In4GaPAs4 (Cm)

The starting structure is that of InAs (F-43m), with 1/5 of the As replaced by P and 1/5 of the In replaced by Ga in one ordered arrangement.

Method
HSE06: hybrid DFT (our DFT code), gave the structure
r2SCAN: meta-GGA DFT (our DFT code), relaxed for itself
MACE-MPA-0: machine-learned potential, relaxed for itself

Computing times, on virtual CPUs of a shared AMD EPYC server
Method | k-points | One run
HSE06 (our DFT code) | 6×6×6 | 88 s on 8 CPUs
r2SCAN (our DFT code) | 6×6×6 | 2.3 min on 2 CPUs
r2SCAN+rVV10 (our DFT code) | 6×6×6 | 2.1 min on 1 CPU
HISS (our DFT code) | 4×4×4 | 60 s on 4 CPUs
MACE-MPA-0 | n/a | under 1 s on 1 CPU
One run is the wall time to compute the 10-atom cell from scratch, at fixed geometry with those k-points, plus any analysis of its bands, orbitals and charges, which differs between methods. Semilocal runs correct the energies, forces and stresses of HISS (our DFT code) for a coarse k-mesh, and a single run's time leaves them out.

The formation energy's elemental references include orthorhombic P.

Structure
The crystal is monoclinic (Cm). Its primitive cell in extended XYZ format, in Å:
10
Lattice="0 -4.2285 0 6.9966 2.1142 0.0016 1.9101 2.1142 9.0336" pbc="T T T"
P 6.491 0 3.64
Ga 1.846 -2.114 4.049
As 6.981 -2.114 0.007
As 5.684 2.114 7.218
As 2.479 0 5.256
As 3.169 -2.114 1.959
In 8.279 2.114 7.614
In 5.079 0 5.787
In 5.788 2.114 2.355
In 2.555 0 0.518

Properties
Band gap (eV): HSE06 gives 0.65, r2SCAN gives 0.35
Formation energy (eV/atom): HSE06 gives −0.367, r2SCAN gives −0.393, MACE-MPA-0 gives −0.261
Volume per atom (Å³): HSE06 gives 26.72, r2SCAN gives 26.70, MACE-MPA-0 gives 27.83
Bulk modulus (GPa): MACE-MPA-0 gives 57

Local-orbital PBEsol in the program CP2K disagrees on the band gap, giving 0.00 eV. LDA in the program GPAW disagrees on the band gap, giving 0.00 eV.

Stability
At 0 K, PBEsol in our DFT code finds no imaginary vibration at the zone centre.